Crystal record: YNiLi (Pmma)

This crystal was built from YNiCu (P2/m) by replacing Cu by Li.

Our DFT code relaxed the cell in r2SCAN, with our DFT code's soft PAW datasets, plane waves to 500 eV, Gaussian smearing of 0.1 eV. That geometry also served for the hybrid HSE06 (our DFT code). A copy was also relaxed with PBEsol (our DFT code) and the machine-learned potential MACE-MPA-0.

Computing times, on virtual CPUs of a shared AMD EPYC server
Method | k-points | One run
r2SCAN (our DFT code) | 9×10×5 | 50 s on 1 CPU
r2SCAN (VASP) | 9×10×5 | not given
PBEsol (our DFT code) | 9×10×5 | 36 s on 1 CPU
TM (VASP) | 9×10×5 | not given
HISS (our DFT code) | 7×8×4 | 65 s on 4 CPUs
HSE06 (our DFT code) | 7×8×4 | 69 s on 4 CPUs
MACE-MPA-0 | n/a | under 1 s on 1 CPU
One run is the wall time to compute the 6-atom cell from scratch, at fixed geometry with those k-points, plus any analysis of its bands, orbitals and charges, which differs between methods.

A machine-learned potential finds that this structure, once disturbed, distorts and gains at least 35 meV per atom. The properties listed below are for a state with no moment on Ni. HSE06 tends to make a metal's bands too wide and its moments too large, so a GGA is often nearer to measurement. The density of states is a broadened average over interpolated bands, and can be 20% or more from the value at the Fermi level itself.

Orthorhombic, Pmma (No. 51), with a = 4.039 Å, b = 3.608 Å, c = 8.667 Å
Ni 2f (3/4, 1/2, 0.081)
Li 2f (1/4, 1/2, 0.605)
Y 2e (1/4, 0, 0.176)

At 0 K, PBEsol finds it unstable, with imaginary vibration at the zone centre (down to 54i cm⁻¹).

Property | Method and value
Formation energy (eV/atom) | r2SCAN gives −0.174, PBEsol gives −0.189, MACE-MPA-0 gives −0.209
Volume per atom (Å³) | r2SCAN gives 21.05, PBEsol gives 20.34, MACE-MPA-0 gives 21.68
Density of states at E_F (states/eV per atom) | r2SCAN gives 0.70, HSE06 gives 0.58, PBEsol gives 0.76
Highest phonon at Γ (cm⁻¹) | PBEsol gives 370, MACE-MPA-0 gives 360

It has no band gap in r2SCAN, and the states at the Fermi level are mainly Y d and Ni d. It has none in HISS or HSE06 either.